Computed properties of CaNiPdSi2 (I-4m2)

This crystal was modelled from CaNiCuSi2 (I-4m2) by replacing Cu by Pd.

Structure relaxed by r2SCAN in our DFT code. Relaxed separately: the hybrid HSE06 (our DFT code), PBEsol (our DFT code) and the machine-learned potential PET-OMat-S.

Computing times, on virtual CPUs of a shared AMD EPYC server
Method | k-points | One run
r2SCAN (our DFT code) | 10×10×10 | 59 s on 1 CPU
PBEsol (our DFT code) | 10×10×10 | 41 s on 1 CPU
MS-B86bl (VASP) | 10×10×10 | not given
MS2 (VASP) | 10×10×10 | not given
HSE06 (our DFT code) | 8×8×8 | 50 s on 4 CPUs
HSE12s (our DFT code) | 8×8×8 | 58 s on 4 CPUs
PET-OMat-S | n/a | under 1 s on 1 CPU
One run is the wall time to compute the 5-atom cell from scratch, at fixed geometry with those k-points, plus any analysis of its bands, orbitals and charges, which differs between methods.

The properties listed below are for a state with no moment on Ni. HSE06 tends to make a metal's bands too wide and its moments too large, so a GGA is often nearer to measurement. The density of states is a broadened average over interpolated bands, and can be 20% or more from the value at the Fermi level itself.

The crystal is tetragonal (I-4m2). Its primitive cell in extended XYZ format, in Å:
5
Lattice="-4.0824 0 0 0 4.0824 0 2.0412 -2.0412 -4.8928" pbc="T T T"
Si -2.041 2.041 -1.222
Si 0 0 -3.671
Ca 0 0 0
Ni 0 2.041 -2.446
Pd -2.041 0 -2.446

Formation energy (eV/atom): r2SCAN gives −0.706, HSE06 gives −0.704, PBEsol gives −0.744, PET-OMat-S gives −0.693
Volume per atom (Å³): r2SCAN gives 16.31, HSE06 gives 16.32, PBEsol gives 16.03, PET-OMat-S gives 16.56
Bulk modulus (GPa): HSE06 gives 112, PBEsol gives 117, PET-OMat-S gives 104
Density of states at E_F (states/eV per atom): r2SCAN gives 0.54, HSE06 gives 0.45, PBEsol gives 0.57
Shear modulus (GPa): HSE06 gives 48, PBEsol gives 52, PET-OMat-S gives 44
Debye temperature from elasticity (K): HSE06 gives 393, PBEsol gives 409, PET-OMat-S gives 378
Highest phonon at Γ (cm⁻¹): r2SCAN gives 373, HSE06 gives 355, PBEsol gives 389, PET-OMat-S gives 367

It has no band gap in r2SCAN, and the states at the Fermi level are mainly Si p and Ni d. It has none in HSE06 or HSE12s either.

At 0 K, r2SCAN finds no imaginary vibration at the zone centre.